Hexagonal Y2SnC from first principles

The starting structure is a calculated one from the Alexandria database (agm002140673).

r2SCAN: meta-GGA DFT (our DFT code), gave the structure
PBEsol: plane-wave DFT (our DFT code), relaxed for itself
PET-OMat-S: machine-learned potential, relaxed for itself

Computing times, on virtual CPUs of a shared AMD EPYC server
Method | k-points | One run
r2SCAN (our DFT code) | 12×12×3 | 41 s on 1 CPU
r2SCAN (VASP) | 12×12×3 | not given
PBEsol (our DFT code) | 12×12×3 | 35 s on 1 CPU
r2SCAN+SOC (our DFT code) | 12×12×3 | 74 s on 1 CPU
HSE06 (our DFT code) | 11×11×3 | 28 s on 8 CPUs
PET-OMat-S | n/a | under 1 s on 1 CPU
One run is the wall time to compute the 8-atom cell from scratch, at fixed geometry with those k-points, plus any analysis of its bands, orbitals and charges, which differs between methods.

The formation energy's elemental references include diamond-cubic C. The density of states is a broadened average over interpolated bands, and can be 20% or more from the value at the Fermi level itself.

Property | Method and value
Formation energy (eV/atom) | r2SCAN gives −0.715, PBEsol gives −0.613, PET-OMat-S gives −0.599
Volume per atom (Å³) | r2SCAN gives 22.51, PBEsol gives 21.81, PET-OMat-S gives 22.58
Bulk modulus (GPa) | PBEsol gives 84, PET-OMat-S gives 73
Density of states at E_F (states/eV per atom) | r2SCAN gives 0.30, PBEsol gives 0.40
Shear modulus (GPa) | PBEsol gives 52, PET-OMat-S gives 47
Debye temperature from elasticity (K) | PBEsol gives 350, PET-OMat-S gives 336
Highest phonon at Γ (cm⁻¹) | PBEsol gives 491, PET-OMat-S gives 456

It has no band gap in r2SCAN, and the states at the Fermi level are mainly Y d and Sn p. It has none in HSE06 either.

At 0 K, PBEsol finds no imaginary vibration at the zone centre, though PET-OMat-S finds it unstable, with imaginary vibration in a supercell of 32 atoms (down to 35i cm⁻¹).

The crystal is hexagonal (P63/mmc). Its primitive cell in extended XYZ format, in Å:
8
Lattice="3.6394 0 0 -1.8197 3.1518 0 0 0 15.6974" pbc="T T T"
C 0 0 0
C 0 0 7.849
Y 0 2.101 9.188
Y 1.82 1.051 6.509
Y 1.82 1.051 1.34
Y 0 2.101 14.358
Sn 0 2.101 3.924
Sn 1.82 1.051 11.773